Relaxed structures: Pd

Films of Pd with (0001) faces were cut to different thicknesses. Each has the bulk's composition, and bare surfaces. The in-plane lattice was held at the bulk's, and all atoms relaxed.

Pd (R-3m), relaxed in r2SCAN (our DFT code):
{"group": "R-3m", "cell": {"a": 2.749, "c": 20.564}, "sites": [["Pd", "3a", 0, 0, 0], ["Pd", "6c", 0, 0, 0.2224]]}

Pd (R-3m), relaxed in MS1 (VASP):
{"group": "R-3m", "cell": {"a": 2.723, "c": 20.568}, "sites": [["Pd", "3a", 0, 0, 0], ["Pd", "6c", 0, 0, 0.2225]]}

The (0001) surface of Pd (R-3m), 4.5 Å film, relaxed in r2SCAN (our DFT code):
2
Lattice="2.7494 0 0 -1.3747 2.381 0 0 0 15.2572" pbc="T T F"
Pd 0 0 6.49
Pd 0 1.587 8.767

The (0001) surface of Pd (R-3m), 4.5 Å film, relaxed in PBEsol (our DFT code):
2
Lattice="2.729 0 0 -1.3645 2.3634 0 0 0 15.2572" pbc="T T F"
Pd 0 0 6.502
Pd 0 1.576 8.755

The (0001) surface of Pd (R-3m), 4.5 Å film, relaxed in MS1 (VASP):
2
Lattice="2.7231 0 0 -1.3616 2.3583 0 0 0 15.2572" pbc="T T F"
Pd 0 0 6.493
Pd 0 1.572 8.765

The (0001) surface of Pd (R-3m), 6.8 Å film, relaxed in r2SCAN (our DFT code):
3
Lattice="2.7494 0 0 -1.3747 2.381 0 0 0 17.5144" pbc="T T F"
Pd 0 0 6.485
Pd 0 1.587 8.757
Pd 1.375 0.794 11.03

The (0001) surface of Pd (R-3m), 6.8 Å film, relaxed in PBEsol (our DFT code):
3
Lattice="2.729 0 0 -1.3645 2.3634 0 0 0 17.5144" pbc="T T F"
Pd 0 0 6.508
Pd 0 1.576 8.757
Pd 1.364 0.788 11.007

The (0001) surface of Pd (R-3m), 6.8 Å film, relaxed in MS1 (VASP):
3
Lattice="2.7231 0 0 -1.3616 2.3583 0 0 0 17.5144" pbc="T T F"
Pd 0 0 6.483
Pd 0 1.572 8.757
Pd 1.362 0.786 11.031

The (0001) surface of Pd (R-3m), 13.6 Å film, relaxed in r2SCAN (our DFT code):
6
Lattice="2.7494 0 0 -1.3747 2.381 0 0 0 24.2999" pbc="T T F"
Pd 0 0 6.441
Pd 0 1.587 8.719
Pd 1.375 0.794 10.998
Pd 0 1.587 13.302
Pd 1.375 0.794 15.581
Pd 0 0 17.859

The (0001) surface of Pd (R-3m), 13.6 Å film, relaxed in PBEsol (our DFT code):
6
Lattice="2.729 0 0 -1.3645 2.3634 0 0 0 24.2999" pbc="T T F"
Pd 0 0 6.501
Pd 0 1.576 8.754
Pd 1.364 0.788 11.01
Pd 0 1.576 13.29
Pd 1.364 0.788 15.546
Pd 0 0 17.799

The (0001) surface of Pd (R-3m), 13.6 Å film, relaxed in MS1 (VASP):
6
Lattice="2.7231 0 0 -1.3616 2.3583 0 0 0 24.2999" pbc="T T F"
Pd 0 0 6.444
Pd 0 1.572 8.717
Pd 1.362 0.786 10.996
Pd 0 1.572 13.304
Pd 1.362 0.786 15.583
Pd 0 0 17.856

The (0001) surface of Pd (R-3m), 20.4 Å film, relaxed in r2SCAN (our DFT code):
9
Lattice="2.7494 0 0 -1.3747 2.381 0 0 0 31.0854" pbc="T T F"
Pd 0 0 6.408
Pd 0 1.587 8.686
Pd 1.375 0.794 10.964
Pd 0 1.587 13.262
Pd 1.375 0.794 15.543
Pd 0 0 17.823
Pd 1.375 0.794 20.122
Pd 0 0 22.4
Pd 0 1.587 24.677

The (0001) surface of Pd (R-3m), 20.4 Å film, relaxed in PBEsol (our DFT code):
9
Lattice="2.729 0 0 -1.3645 2.3634 0 0 0 31.0854" pbc="T T F"
Pd 0 0 6.502
Pd 0 1.576 8.752
Pd 1.364 0.788 11.01
Pd 0 1.576 13.285
Pd 1.364 0.788 15.543
Pd 0 0 17.801
Pd 1.364 0.788 20.076
Pd 0 0 22.333
Pd 0 1.576 24.584

The (0001) surface of Pd (R-3m), 20.4 Å film, relaxed in MS1 (VASP):
9
Lattice="2.7231 0 0 -1.3616 2.3583 0 0 0 31.0854" pbc="T T F"
Pd 0 0 6.409
Pd 0 1.572 8.68
Pd 1.362 0.786 10.96
Pd 0 1.572 13.262
Pd 1.362 0.786 15.543
Pd 0 0 17.824
Pd 1.362 0.786 20.125
Pd 0 0 22.406
Pd 0 1.572 24.676
